Relaxed structures: GaIn3O6

In GaIn3O6, a fraction x of the In atoms was replaced by Lu. Every composition used one cell of 10 atoms with 3 of these sites, and the atoms and the lattice relaxed.

GaLuIn2O6 (R3), relaxed in PBEsol (VASP):
{"group": "R3", "cell": {"a": 5.392, "c": 14.365}, "sites": [["Ga", "3a", 0, 0, 0.1494], ["In", "3a", 0, 0, 0.3619], ["In", "3a", 0, 0, 0.8576], ["Lu", "3a", 0, 0, 0.6435], ["O", "9b", 0.0073, 0.2901, 0.2452], ["O", "9b", 0.0085, 0.6356, 0.4173]]}

GaLu3O6 (R3), relaxed in PBEsol (VASP):
{"group": "R3", "cell": {"a": 5.434, "c": 14.288}, "sites": [["Ga", "3a", 0, 0, 0.8526], ["Lu", "3a", 0, 0, 0.1411], ["Lu", "3a", 0, 0, 0.3575], ["Lu", "3a", 0, 0, 0.6391], ["O", "9b", 0.0451, 0.7005, 0.9163], ["O", "9b", 0.0537, 0.3757, 0.4202]]}
